Relaxed structures: FeF2

In FeF2, one Fe atom in 16 was replaced by Al or Cu. All runs used one cell of 48 atoms, in which the atoms and the lattice relaxed.

FeF2 (Pa-3), spin-polarized, relaxed in r2SCAN:
{"group": "Pa-3", "cell": {"a": 5.092}, "sites": [["F", "8c", 0.1595, 0.1595, 0.1595], ["Fe", "4b", 0, 0, 0.5]]}

FeF2 (Pa-3), spin-polarized, relaxed in r2SCAN+rVV10:
{"group": "Pa-3", "cell": {"a": 5.072}, "sites": [["F", "8c", 0.1587, 0.1587, 0.1587], ["Fe", "4b", 0, 0, 0.5]]}

Al substituting for Fe in FeF2 (Pa-3), 1 in 16, spin-polarized, relaxed in r2SCAN:
{"group": "R-3", "cell": {"a": 14.325, "c": 8.93}, "sites": [["Al", "3a", 0, 0, 0], ["F", "6c", 0, 0, 0.3521], ["F", "18f", 0.0007, 0.503, 0.6549], ["F", "18f", 0.0177, 0.9019, 0.8904], ["F", "18f", 0.0275, 0.3923, 0.8801], ["F", "18f", 0.0281, 0.8094, 0.2166], ["F", "18f", 0.0514, 0.1984, 0.4445], ["Fe", "9e", 0, 0.5, 0], ["Fe", "18f", 0.0026, 0.2502, 0.998], ["Fe", "18f", 0.0814, 0.1661, 0.6658]]}

Al substituting for Fe in FeF2 (Pa-3), 1 in 16, spin-polarized, relaxed in PBEsol:
{"group": "R-3", "cell": {"a": 14.183, "c": 8.973}, "sites": [["Al", "3a", 0, 0, 0], ["F", "6c", 0, 0, 0.3512], ["F", "18f", 0.0021, 0.5024, 0.654], ["F", "18f", 0.0215, 0.9029, 0.891], ["F", "18f", 0.028, 0.3018, 0.2155], ["F", "18f", 0.03, 0.809, 0.219], ["F", "18f", 0.0526, 0.1991, 0.4491], ["Fe", "9e", 0, 0.5, 0], ["Fe", "18f", 0.0011, 0.2506, 0.9976], ["Fe", "18f", 0.0829, 0.1667, 0.6647]]}

Al substituting for Fe in FeF2 (Pa-3), 1 in 16, spin-polarized, relaxed in r2SCAN+rVV10:
{"group": "R-3", "cell": {"a": 14.266, "c": 8.894}, "sites": [["Al", "3a", 0, 0, 0], ["F", "6c", 0, 0, 0.3524], ["F", "18f", 0.0006, 0.5028, 0.6541], ["F", "18f", 0.0174, 0.9015, 0.8901], ["F", "18f", 0.0269, 0.3919, 0.8804], ["F", "18f", 0.0286, 0.8099, 0.2164], ["F", "18f", 0.051, 0.1984, 0.4451], ["Fe", "9e", 0, 0.5, 0], ["Fe", "18f", 0.0024, 0.2501, 0.9984], ["Fe", "18f", 0.0814, 0.1662, 0.6658]]}

Cu substituting for Fe in FeF2 (Pa-3), 1 in 16, spin-polarized, relaxed in r2SCAN:
{"group": "R-3", "cell": {"a": 14.499, "c": 8.763}, "sites": [["Cu", "3a", 0, 0, 0], ["F", "6c", 0, 0, 0.3387], ["F", "18f", 0.0008, 0.5017, 0.3408], ["F", "18f", 0.019, 0.3818, 0.8908], ["F", "18f", 0.0239, 0.8807, 0.8822], ["F", "18f", 0.034, 0.8135, 0.2208], ["F", "18f", 0.0525, 0.1964, 0.4514], ["Fe", "9e", 0, 0.5, 0], ["Fe", "18f", 0.0012, 0.7508, 0.9982], ["Fe", "18f", 0.0832, 0.9168, 0.6676]]}

Cu substituting for Fe in FeF2 (Pa-3), 1 in 16, spin-polarized, relaxed in PBEsol:
{"group": "R-3", "cell": {"a": 14.413, "c": 8.717}, "sites": [["Cu", "3a", 0, 0, 0], ["F", "6c", 0, 0, 0.342], ["F", "18f", 0.0019, 0.5008, 0.3387], ["F", "18f", 0.0186, 0.383, 0.8882], ["F", "18f", 0.0243, 0.8813, 0.8846], ["F", "18f", 0.0315, 0.8126, 0.2194], ["F", "18f", 0.053, 0.1963, 0.4466], ["Fe", "9e", 0, 0.5, 0], ["Fe", "18f", 0.0006, 0.2497, 0.0006], ["Fe", "18f", 0.0827, 0.1658, 0.6684]]}

Cu substituting for Fe in FeF2 (Pa-3), 1 in 16, spin-polarized, relaxed in r2SCAN+rVV10:
{"group": "R-3", "cell": {"a": 14.438, "c": 8.729}, "sites": [["Cu", "3a", 0, 0, 0], ["F", "6c", 0, 0, 0.3397], ["F", "18f", 0.0007, 0.5015, 0.3416], ["F", "18f", 0.0187, 0.3817, 0.8902], ["F", "18f", 0.0234, 0.8809, 0.8823], ["F", "18f", 0.0341, 0.8139, 0.2206], ["F", "18f", 0.0523, 0.1967, 0.4516], ["Fe", "9e", 0, 0.5, 0], ["Fe", "18f", 0.0011, 0.7509, 0.9984], ["Fe", "18f", 0.0831, 0.9167, 0.6676]]}
